Relaxed structures: Rb2CaBr4

In Rb2CaBr4, one Br atom in 20 (next to 2 Ca) was replaced by S, Se or Te. All runs used one cell of 35 atoms, in which the atoms and the lattice relaxed.

Rb2CaBr4 (C2/m), relaxed in PBEsol:
{"group": "C2/m", "cell": {"a": 13.663, "b": 4.336, "c": 9.045, "beta": 116.33}, "sites": [["Br", "4i", 0.0586, 0, 0.3435], ["Br", "4i", 0.1536, 0.5, 0.0567], ["Ca", "2a", 0, 0, 0], ["Rb", "4i", 0.1542, 0.5, 0.6734]]}

Rb2CaBr4 (C2/m), relaxed in r2SCAN:
{"group": "C2/m", "cell": {"a": 13.84, "b": 4.387, "c": 9.172, "beta": 116.64}, "sites": [["Br", "4i", 0.0598, 0, 0.3431], ["Br", "4i", 0.1531, 0.5, 0.0566], ["Ca", "2a", 0, 0, 0], ["Rb", "4i", 0.1541, 0.5, 0.6733]]}

S substituting for Br (next to 2 Ca) in Rb2CaBr4 (C2/m), 1 in 20, spin-polarized, relaxed in HSE06:
35
Lattice="4.2764 4.3867 -8.1647 -2.9197 -6.5927 -8.141 -7.2028 10.9842 0.0363" pbc="T T T"
Br -3.914 6.581 -15.706
Rb -2.214 0.007 -13.651
Rb -2.107 4.401 -13.66
Br 0.503 -2.273 -13.524
Br 0.717 2.197 -13.503
Br -2.271 -2.19 -10.901
Br -2.211 2.204 -10.947
Br -2.148 6.598 -10.926
Rb 0.677 -0.002 -10.792
Rb 0.707 4.373 -10.756
Rb -6.643 6.575 -10.73
S 2.545 2.178 -8.897
Br -4.795 4.398 -8.662
Br -4.818 8.747 -8.663
Br -4.803 0.019 -8.629
Br 2.368 6.609 -8.634
Ca -2.889 2.203 -8.168
Ca -2.913 -2.203 -8.12
Ca 4.219 4.333 -8.118
Ca -2.889 6.599 -8.148
Ca -2.959 11.014 -8.123
Br -0.978 0.004 -7.674
Br -0.976 4.387 -7.656
Br -8.241 6.547 -7.586
Br -1.03 8.823 -7.594
Rb -6.395 4.394 -5.508
Rb -6.492 8.759 -5.526
Rb 0.478 2.18 -5.382
Br -3.814 11.037 -5.378
Br -3.482 2.21 -5.348
Br -3.58 6.589 -5.348
Br -6.524 6.614 -2.755
Br -6.637 10.889 -2.722
Rb -3.633 4.409 -2.575
Rb -3.688 8.796 -2.601

S substituting for Br (next to 2 Ca) in Rb2CaBr4 (C2/m), 1 in 20, spin-polarized, relaxed in PBEsol:
35
Lattice="3.9646 4.3125 -8.1311 -2.7893 -6.4976 -8.1581 -6.7726 10.8227 0.0011" pbc="T T T"
Rb -2.223 0.004 -13.615
Rb -2.151 4.327 -13.628
Br 0.522 -2.228 -13.473
Br 0.665 2.165 -13.497
Br -2.243 2.168 -10.964
Br -2.253 -2.178 -10.937
Br -2.202 6.491 -10.931
Rb 0.644 0.002 -10.827
Rb 0.638 4.306 -10.797
Rb -6.201 6.472 -10.786
S 2.264 2.153 -8.882
Br -4.626 0.005 -8.604
Br -4.631 4.326 -8.604
Br 2.096 6.512 -8.563
Br -4.664 8.61 -8.604
Ca -2.765 -2.168 -8.151
Ca -2.763 2.166 -8.169
Ca 3.884 4.262 -8.08
Ca -2.763 6.491 -8.138
Ca -2.873 10.859 -8.115
Br -0.861 0.027 -7.729
Br -7.685 2.16 -7.652
Br -0.872 4.301 -7.695
Br -7.723 6.443 -7.696
Br -0.959 8.693 -7.643
Rb -6.154 4.326 -5.49
Rb -6.226 8.617 -5.506
Rb 0.461 2.143 -5.399
Br -3.288 2.176 -5.36
Br -3.338 6.477 -5.337
Br -3.529 10.851 -5.337
Br -6.242 6.526 -2.787
Br -6.354 10.683 -2.759
Rb -3.374 4.334 -2.633
Rb -3.399 8.653 -2.644

S substituting for Br (next to 2 Ca) in Rb2CaBr4 (C2/m), 1 in 20, spin-polarized, relaxed in r2SCAN:
35
Lattice="4.0612 4.3743 -8.2345 -2.805 -6.5711 -8.226 -6.8731 10.9505 0.0182" pbc="T T T"
Rb -2.2 0.009 -13.751
Rb -2.145 4.387 -13.761
Br 0.597 -2.244 -13.634
Br 0.731 2.197 -13.637
Br -2.251 2.198 -11.062
Br -2.254 -2.189 -11.032
Br -2.209 6.575 -11.038
Rb 0.672 -0.004 -10.937
Rb 0.678 4.373 -10.917
Rb -6.258 6.555 -10.882
S 2.315 2.178 -8.938
Br -4.664 0.008 -8.674
Br -4.664 4.382 -8.677
Br 2.175 6.594 -8.674
Br -4.69 8.723 -8.682
Ca -2.786 -2.19 -8.218
Ca -2.781 2.194 -8.239
Ca 3.998 4.332 -8.203
Ca -2.778 6.571 -8.217
Ca -2.863 10.98 -8.2
Br -0.868 0.026 -7.792
Br -0.87 4.357 -7.772
Br -7.784 2.189 -7.715
Br -7.816 6.534 -7.741
Br -0.94 8.789 -7.734
Rb 0.512 2.177 -5.462
Rb -6.231 4.382 -5.524
Rb -6.282 8.738 -5.538
Br -3.315 2.203 -5.404
Br -3.354 6.561 -5.389
Br -3.504 10.978 -5.399
Br -6.341 6.605 -2.797
Br -6.398 10.871 -2.782
Rb -3.42 4.389 -2.658
Rb -3.433 8.763 -2.67

Se substituting for Br (next to 2 Ca) in Rb2CaBr4 (C2/m), 1 in 20, spin-polarized, relaxed in HSE06:
35
Lattice="4.2514 4.41 -8.1718 -2.9382 -6.6157 -8.16 -7.1912 11.027 0.0124" pbc="T T T"
Ca -5.881 8.819 -16.292
Rb -2.253 0 -13.693
Rb -2.214 4.417 -13.688
Br 0.514 -2.266 -13.558
Br 0.626 2.208 -13.528
Br -2.322 2.206 -10.969
Br -2.245 6.63 -10.955
Br -2.291 -2.201 -10.925
Rb 0.577 -0.04 -10.827
Rb 0.579 4.437 -10.81
Rb -6.593 6.608 -10.775
Se 2.449 2.196 -8.941
Br -4.826 4.42 -8.652
Br 2.355 6.637 -8.664
Br -4.825 8.791 -8.668
Br -4.834 0.008 -8.636
Ca -2.93 2.207 -8.17
Ca -2.919 6.615 -8.161
Ca -2.939 -2.203 -8.133
Ca -2.929 11.024 -8.149
Br -1.013 0.012 -7.665
Br -1.008 4.392 -7.672
Br -8.189 2.211 -7.607
Br -8.227 6.618 -7.618
Br -1.025 8.821 -7.648
Rb -6.438 4.419 -5.516
Rb -6.463 8.817 -5.535
Br -3.552 2.225 -5.362
Rb 0.555 2.194 -5.417
Br -3.575 6.615 -5.361
Br -3.708 11.063 -5.387
Br -6.501 6.653 -2.776
Br -6.524 10.976 -2.756
Rb -3.62 4.423 -2.61
Rb -3.617 8.829 -2.624

Se substituting for Br (next to 2 Ca) in Rb2CaBr4 (C2/m), 1 in 20, spin-polarized, relaxed in PBEsol:
35
Lattice="3.9603 4.3365 -8.1313 -2.8071 -6.5182 -8.1615 -6.7774 10.8615 -0.0173" pbc="T T T"
Rb -2.256 -0.003 -13.632
Rb -2.21 4.35 -13.638
Br 0.512 -2.232 -13.483
Br 0.613 2.179 -13.497
Br -2.298 2.175 -10.979
Br -2.285 -2.189 -10.942
Rb 0.564 -0.043 -10.851
Br -2.232 6.53 -10.947
Rb 0.577 4.379 -10.839
Rb -6.21 6.497 -10.802
Se 2.181 2.161 -8.89
Br -4.65 0.008 -8.605
Br -4.65 4.348 -8.612
Br 2.099 6.543 -8.571
Br -4.667 8.644 -8.614
Ca -2.784 2.176 -8.179
Ca -2.78 6.51 -8.15
Ca -2.793 -2.167 -8.145
Ca 3.921 4.329 -8.083
Ca -2.842 10.858 -8.117
Br -0.892 0.026 -7.719
Br -7.71 2.174 -7.672
Br -0.891 4.315 -7.71
Br -7.728 6.504 -7.697
Br -0.947 8.696 -7.665
Rb -6.171 4.351 -5.499
Rb -6.219 8.672 -5.507
Br -3.319 2.201 -5.377
Rb 0.494 2.153 -5.418
Br -3.342 6.504 -5.35
Br -3.472 10.874 -5.339
Br -6.227 6.561 -2.791
Br -6.297 10.769 -2.777
Rb -3.36 4.355 -2.651
Rb -3.38 8.685 -2.651

Se substituting for Br (next to 2 Ca) in Rb2CaBr4 (C2/m), 1 in 20, spin-polarized, relaxed in r2SCAN:
35
Lattice="4.0646 4.3925 -8.229 -2.8244 -6.5927 -8.2269 -6.8924 10.9877 0.0061" pbc="T T T"
Ca 1.216 -2.201 -16.422
Rb -2.232 0 -13.76
Rb -2.197 4.402 -13.765
Br 0.587 -2.25 -13.633
Br 0.681 2.205 -13.628
Br -2.302 2.201 -11.068
Br -2.287 -2.205 -11.031
Rb 0.595 -0.05 -10.952
Br -2.244 6.608 -11.046
Rb 0.609 4.439 -10.945
Rb -6.273 6.577 -10.889
Se 2.25 2.187 -8.958
Br -4.691 0.008 -8.67
Br -4.688 4.401 -8.68
Br 2.184 6.619 -8.675
Br -4.7 8.754 -8.685
Ca -2.816 -2.192 -8.207
Ca -2.806 2.201 -8.242
Ca -2.8 6.588 -8.222
Ca -2.84 10.981 -8.199
Br -0.901 0.021 -7.775
Br -0.896 4.37 -7.777
Br -7.819 2.201 -7.724
Br -7.837 6.588 -7.735
Br -0.935 8.793 -7.745
Rb 0.534 2.183 -5.469
Rb -6.25 4.403 -5.531
Rb -6.283 8.781 -5.535
Br -3.352 2.225 -5.414
Br -3.362 6.586 -5.396
Br -3.47 11.002 -5.396
Br -6.319 6.624 -2.8
Br -6.36 10.934 -2.788
Rb -3.415 4.409 -2.668
Rb -3.425 8.791 -2.67

Te substituting for Br (next to 2 Ca) in Rb2CaBr4 (C2/m), 1 in 20, spin-polarized, relaxed in HSE06:
35
Lattice="4.293 4.4385 -8.1478 -2.9969 -6.6455 -8.1442 -7.2846 11.0803 -0.0087" pbc="T T T"
Rb -2.326 -0.015 -13.707
Rb -2.342 4.434 -13.68
Br 0.466 -2.27 -13.532
Br 0.481 2.22 -13.494
Br -2.457 2.207 -10.955
Br -2.358 6.675 -10.961
Br -2.391 -2.221 -10.902
Rb 0.385 -0.103 -10.819
Rb 0.398 4.534 -10.831
Rb -6.642 6.643 -10.77
Te 2.397 2.216 -8.993
Br -4.862 8.841 -8.67
Br -4.914 0.012 -8.606
Br -4.898 4.451 -8.629
Ca -2.981 6.639 -8.157
Ca -3.022 -2.202 -8.091
Ca -3.007 2.216 -8.145
Ca -10.21 4.506 -8.115
Ca -2.901 11.022 -8.143
Br -1.077 4.402 -7.656
Br -1.027 8.811 -7.67
Br -1.095 0.01 -7.601
Br -8.32 2.241 -7.589
Br -8.341 6.718 -7.578
Rb -6.509 4.457 -5.513
Rb -6.459 8.882 -5.535
Rb 0.596 2.197 -5.397
Br -3.676 2.258 -5.356
Br -3.61 6.658 -5.364
Br -3.666 11.093 -5.382
Br -6.454 6.682 -2.772
Br -6.454 11.064 -2.746
Rb -3.613 4.459 -2.627
Rb -3.61 8.873 -2.61
Br -1.883 2.235 -0.518

Te substituting for Br (next to 2 Ca) in Rb2CaBr4 (C2/m), 1 in 20, spin-polarized, relaxed in PBEsol:
35
Lattice="3.9925 4.3784 -8.1168 -2.8652 -6.5467 -8.1479 -6.84 10.9134 -0.051" pbc="T T T"
Rb -2.325 -0.015 -13.652
Rb -2.341 4.377 -13.635
Br 0.479 -2.23 -13.48
Br 0.468 2.197 -13.471
Br -2.418 2.178 -10.971
Br -2.334 6.593 -10.963
Br -2.375 -2.204 -10.925
Rb 0.376 -0.11 -10.854
Rb 0.413 4.494 -10.883
Rb -6.244 6.544 -10.809
Te 2.12 2.188 -8.928
Br -4.731 0.011 -8.582
Br -4.713 4.385 -8.601
Br 2.142 6.58 -8.591
Br -4.69 8.71 -8.62
Ca -2.857 2.186 -8.165
Ca -9.654 4.436 -8.161
Ca -2.835 6.539 -8.158
Ca -2.881 -2.168 -8.11
Ca -2.788 10.858 -8.123
Br -0.981 0.017 -7.659
Br -7.812 2.199 -7.684
Br -0.951 4.33 -7.712
Br -7.805 6.613 -7.676
Br -0.933 8.684 -7.704
Rb -6.238 4.393 -5.507
Rb -6.203 8.752 -5.51
Br -3.43 2.244 -5.382
Rb 0.553 2.164 -5.413
Br -3.368 6.552 -5.363
Br -3.381 10.913 -5.347
Br -6.194 6.608 -2.8
Br -6.174 10.892 -2.8
Rb -3.357 4.391 -2.676
Rb -3.358 8.735 -2.652

Te substituting for Br (next to 2 Ca) in Rb2CaBr4 (C2/m), 1 in 20, spin-polarized, relaxed in r2SCAN:
35
Lattice="4.1043 4.4246 -8.2073 -2.8818 -6.6251 -8.2126 -6.9782 11.0441 -0.0169" pbc="T T T"
Rb -2.303 -0.017 -13.77
Rb -2.321 4.42 -13.753
Br 0.549 -2.258 -13.617
Br 0.546 2.215 -13.591
Br -2.421 2.2 -11.053
Br -2.35 6.662 -11.053
Br -2.381 -2.226 -11.008
Rb 0.434 4.549 -10.97
Rb 0.411 -0.127 -10.948
Rb -6.322 6.618 -10.886
Te 2.198 2.209 -9.006
Br -4.76 4.435 -8.664
Br 2.232 6.651 -8.681
Br -4.736 8.814 -8.685
Br -4.775 0.009 -8.642
Ca -2.904 -2.197 -8.166
Ca -2.884 2.211 -8.222
Ca -9.8 4.491 -8.196
Ca -2.863 6.618 -8.221
Ca -2.801 10.981 -8.196
Br -0.967 4.388 -7.765
Br -0.933 8.783 -7.767
Br -0.99 0.011 -7.712
Br -7.936 2.228 -7.716
Br -7.938 6.693 -7.703
Rb 0.568 2.192 -5.452
Rb -6.32 4.444 -5.534
Rb -6.286 8.854 -5.53
Br -3.463 2.264 -5.413
Br -3.395 6.632 -5.402
Br -3.415 11.039 -5.395
Br -6.274 6.655 -2.8
Br -6.27 11.037 -2.791
Rb -3.419 4.444 -2.683
Rb -3.42 8.838 -2.662
